Orthorhombic Be3CoO4 from first principles

This crystal was modelled from Be3ZnO4 (Amm2; itself made from BeO by substitution) by replacing Zn by Cu, then replacing Cu by Co.

The geometry is from PBE (VASP, 520 eV cutoff) under symmetry constraints. Single-point runs followed with the hybrid HSEsol (our DFT code) and PBE+U (our DFT code; an effective U of 4 eV on Co d and 5 eV on Cu d (orthogonalised atomic orbitals)).

Computing times, on virtual CPUs of a shared Intel Xeon (Granite Rapids) server
Method | k-points | One run
PBE (VASP) | 13×7×7 | not given
PBE+U (our DFT code) | 13×7×7 | 3.6 min on 1 CPU
r2SCAN+rVV10 (our DFT code) | 13×7×7 | 2 min on 2 CPUs
HSEsol (our DFT code) | 7×4×4 | 4.3 min on 1 CPU
One run is the wall time to compute the 8-atom cell from scratch, at fixed geometry with those k-points, plus any analysis of its bands, orbitals and charges, which differs between methods.

The HSEsol k-mesh misses a band edge, which was reached by a step of 0.10 eV along the PBE bands. Bulk Be3CoO4 was computed with parallel spins. At its relaxed geometry under PBE, the lower of two antiparallel starts ends about 95 meV per magnetic atom lower, so the moment, gap and stability given are not the ground state's.

The crystal is orthorhombic (Amm2). Its primitive cell in POSCAR format:
Be3CoO4
1.0
2.7652 0 0
0 3.3744 3.655
0 -3.3744 3.655
Be O Co
3 4 1
Direct
0 0.3303 0.6765
0.5 0.8181 0.8181
0 0.6765 0.3303
0 0.3539 0.3539
0.5 0.1732 0.782
0.5 0.782 0.1732
0 0.6908 0.6908
0.5 0.1751 0.1751

Be has 4 O at 1.60 to 1.80 Å; Co has 4 O at 1.90 to 1.96 Å.

Property | Method and value
Band gap (eV) | PBE gives 0.18, HSEsol gives 3.47, PBE+U gives 2.46
Formation energy (eV/atom) | PBE gives −2.122
Spin moment per atom (μB) | PBE gives 0.38, HSEsol gives 0.38, PBE+U gives 0.38
Volume per atom (Å³) | PBE gives 8.53

The PBE gap is so narrow that the bands may be crossed or inverted.

At 0 K, the machine-learned potential MACE-MPA-0 finds no imaginary vibration in a supercell of 64 atoms.